Crystal record: Hf2TaSi2 (P4/mbm)

The starting structure is a calculated one, made by putting other elements into a structure from the Materials Project or the Crystallography Open Database and relaxing it with the learned potential PET-OMat.

Method
The geometry is from r2SCAN (our DFT code, 500 eV cutoff) under symmetry constraints. Single-point runs followed with the hybrid HSE06 (our DFT code). Values from PBEsol (our DFT code) and the machine-learned potential PET-OMat-S follow a separate relaxation.

Computing times, on virtual CPUs of a shared AMD EPYC server
Method | k-points | One run
r2SCAN (our DFT code) | 5×5×9 | 42 s on 1 CPU
r2SCAN (VASP) | 5×5×9 | not given
PBEsol (our DFT code) | 5×5×9 | 24 s on 1 CPU
rMS-RPBEl (VASP) | 5×5×9 | not given
r2SCAN+rVV10 (our DFT code) | 5×5×9 | 29 s on 1 CPU
HSE06 (our DFT code) | 5×5×9 | 44 s on 8 CPUs
PET-OMat-S | n/a | under 1 s on 1 CPU
One run is the wall time to compute the 10-atom cell from scratch, at fixed geometry with those k-points, plus any analysis of its bands, orbitals and charges, which differs between methods.

HSE06 tends to make a metal's bands too wide and its moments too large, so a GGA is often nearer to measurement. The density of states is a broadened average over interpolated bands, and can be 20% or more from the value at the Fermi level itself.

Structure
The crystal is tetragonal (P4/mbm). Its primitive cell in POSCAR format:
Hf2TaSi2
1.0
6.8019 0 0
0 6.8019 0
0 0 3.6942
Si Hf Ta
4 4 2
Direct
0.3745 0.8745 0.5
0.6255 0.1255 0.5
0.1255 0.3745 0.5
0.8745 0.6255 0.5
0.1748 0.6748 0
0.8252 0.3252 0
0.3252 0.1748 0
0.6748 0.8252 0
0 0 0.5
0.5 0.5 0.5

Stability
At 0 K, PBEsol finds no imaginary vibration at the zone centre.

Properties
Formation energy (eV/atom): r2SCAN gives −0.838, PBEsol gives −0.852, PET-OMat-S gives −0.796
Volume per atom (Å³): r2SCAN gives 17.09, PBEsol gives 16.80, PET-OMat-S gives 17.29
Bulk modulus (GPa): PBEsol gives 175, PET-OMat-S gives 166
Density of states at E_F (states/eV per atom): r2SCAN gives 0.34, HSE06 gives 0.27, PBEsol gives 0.38
Shear modulus (GPa): PBEsol gives 119, PET-OMat-S gives 105
Debye temperature from elasticity (K): PBEsol gives 410, PET-OMat-S gives 388
Highest phonon at Γ (cm⁻¹): PBEsol gives 454, PET-OMat-S gives 444

It has no band gap in r2SCAN, and the states at the Fermi level are mainly Hf d and Ta d. It has none in HSE06 either.